MgCdGa2Al2O8 (Imm2)

This crystal was derived from MgGaAlO4 (Imma; itself made from MgGa2O4 by substitution) by replacing 50% of the Mg by Cd in an ordered pattern.

Method
VASP relaxed the cell in PBEsol, with PBE PAW potentials (O, Mg, Al, Ga_d, Cd), a 520 eV cutoff, Gaussian smearing of 0.02 eV. That geometry also served for the hybrid PBE0@PBE (GPAW). A copy was also relaxed with the machine-learned potential MACE-MPA-0.

Computing times, on virtual CPUs of a shared server
Method | k-points | One run
PBEsol (VASP) | 6×6×6 | not given
revTPSS (VASP) | 6×6×6 | not given
PBE0@PBE (GPAW) | 4×4×4 | 9.9 min on 6 CPUs
MACE-MPA-0 | n/a | under 1 s on 1 CPU
One run is the wall time to compute the 14-atom cell from scratch, at fixed geometry with those k-points, plus any analysis of its bands, orbitals and charges, which differs between methods.

Structure
The crystal is orthorhombic (Imm2). Its primitive cell in fractional coordinates:
a, b, c = 5.933, 5.933, 5.933 Å; α, β, γ = 120.74°, 119.46°, 89.83°
O 0.7325 0.2119 0.4794
O 0.2742 0.243 0.9689
O 0.2799 0.2362 0.5437
O 0.6924 0.2362 0.9563
O 0.7278 0.7588 0.469
O 0.2899 0.7588 0.031
O 0.2742 0.8053 0.5311
O 0.7325 0.7531 0.0206
Cd 0.1202 0.3702 0.25
Mg 0.8759 0.6259 0.75
Al 0.5006 0.9997 0.4991
Al 0.5006 0.5015 0.0009
Ga 0.9993 0.9997 0.4996
Ga 0.5002 0.9997 0.0004

Stability
At 0 K, MACE-MPA-0 finds no imaginary vibration at the zone centre. Its PBEsol energy of mixing from MgGaAlO4 and CdGaAlO4 in the Imma structure is +13 meV/atom.

Properties
Property | Method and value
Band gap (eV) | PBEsol gives 2.79, PBE0@PBE gives 5.17
Formation energy (eV/atom) | PBEsol gives −2.388, MACE-MPA-0 gives −2.426
Volume per atom (Å³) | PBEsol gives 10.53, MACE-MPA-0 gives 10.82
Bulk modulus (GPa) | MACE-MPA-0 gives 164

In PBEsol the gap is nearly direct; the valence edge is mainly O p.